Crystal record: PtAuIn4 (R-3m)

The starting structure is that of PtIn2 (Fm-3m), with 1/2 of the Pt replaced by Au in one ordered arrangement.

Method
Structure relaxed by PBEsol in the program VASP. Relaxed separately: the machine-learned potential SevenNet-l3i5.

Computing times, on virtual CPUs of a shared server
Method | k-points | One run
PBEsol (VASP) | 10×10×10 | 3.1 min on 2 CPUs
r2SCAN (VASP) | 10×10×10 | 2.8 min on 8 CPUs
SevenNet-l3i5 | n/a | under 1 s on 1 CPU
One run is the wall time to compute the 6-atom cell from scratch, at fixed geometry with those k-points, plus any analysis of its bands, orbitals and charges, which differs between methods.

The density of states is a broadened average over interpolated bands, and can be 20% or more from the value at the Fermi level itself.

Structure
The crystal is trigonal (R-3m). Its primitive cell in extended XYZ format, in Å:
6
Lattice="-4.5554 0 0 2.2777 3.9451 0 2.2777 -1.315 -7.4556" pbc="T T T"
In -2.278 1.315 -0.867
In 0 0 -2.732
In 0 2.63 -4.723
In 2.278 1.315 -6.588
Pt 0 0 0
Au 2.278 1.315 -3.728

Properties
Property | PBEsol | SevenNet-l3i5
Formation energy (eV/atom) | −0.371 | −0.376
Volume per atom (Å³) | 22.33 | 23.77
Bulk modulus (GPa) | n/a | 70
Density of states at E_F (states/eV per atom) | 0.35 | n/a
Highest phonon at Γ (cm⁻¹) | n/a | 126

It has no band gap in PBEsol.

Stability
At 0 K, local-orbital PBE in the program CP2K finds no imaginary vibration at the zone centre.